Relaxed structures: SrMn2O4

One point defect at a time was put into SrMn2O4: O vacancy (site 2 of 2); Sr vacancy. The perfect cell has 28 atoms. Its lattice was held, and the atoms relaxed.

A neutral O vacancy (site 2 of 2) in SrMn2O4 (C2/c), 28-atom cell, spin-polarized, relaxed in PBE:
27
Lattice="-3.007 3.0062 -4.9224 3.0066 -3.0062 -4.9221 -6.0088 -6.0075 -0.0002" pbc="T T T"
Sr -5.935 -5.944 -9.795
Mn -2.99 -4.376 -8.57
Mn -3.004 -1.715 -8.591
O -1.472 -0.74 -7.908
O -4.504 -5.178 -7.824
Sr -6.094 -3.048 -7.282
O -3.986 -1.731 -6.987
O -2.147 -4.276 -6.851
Mn -1.399 -5.882 -6.173
Mn -1.503 0.036 -6.161
Mn -4.388 -6.007 -6.115
O 0.39 -4.702 -5.532
O -5.182 -4.441 -5.406
O -0.785 -1.561 -5.435
O -6.84 -1.497 -5.324
Sr -3.054 -2.926 -4.944
O -4.363 -0.796 -4.47
O -4.364 -6.829 -4.402
O -1.555 0.84 -4.446
Mn -5.957 -4.515 -3.664
Mn 0.021 -1.489 -3.704
O -4.362 -3.831 -2.98
O -1.546 -2.248 -2.989
Sr -2.968 0.047 -2.474
O -6.793 -4.628 -1.957
O 0.756 -1.378 -1.941
Mn -1.531 -3.092 -1.304

A neutral Sr vacancy in SrMn2O4 (C2/c), 28-atom cell, spin-polarized, relaxed in PBE:
27
Lattice="-3.007 3.0062 -4.9224 3.0066 -3.0062 -4.9221 -6.0088 -6.0075 -0.0002" pbc="T T T"
Mn -3.071 -4.506 -8.587
Mn -2.94 -1.5 -8.588
O -4.737 -5.046 -7.95
O -1.274 -0.959 -7.952
O -2.726 -4.727 -6.63
O -3.283 -1.281 -6.63
Mn -4.312 -5.694 -6.289
Mn -1.696 -0.312 -6.29
Mn -1.5 -6.081 -6.005
Mn -4.508 0.073 -6.005
O 0.451 -4.536 -5.485
O -5.112 -4.164 -5.478
O -0.896 -1.842 -5.479
O -6.463 -1.473 -5.484
Sr -3.005 -3.004 -4.738
O -4.673 -6.54 -4.613
O -1.335 0.532 -4.613
O -1.57 -5.314 -4.188
O -4.44 -0.695 -4.189
Mn -5.984 -4.443 -3.819
Mn -0.024 -1.564 -3.819
O -4.459 -3.764 -2.868
O -1.547 -2.247 -2.869
Sr -3.287 -6.132 -2.482
Sr -2.722 0.125 -2.483
O -6.872 -4.325 -2.146
O 0.862 -1.681 -2.145
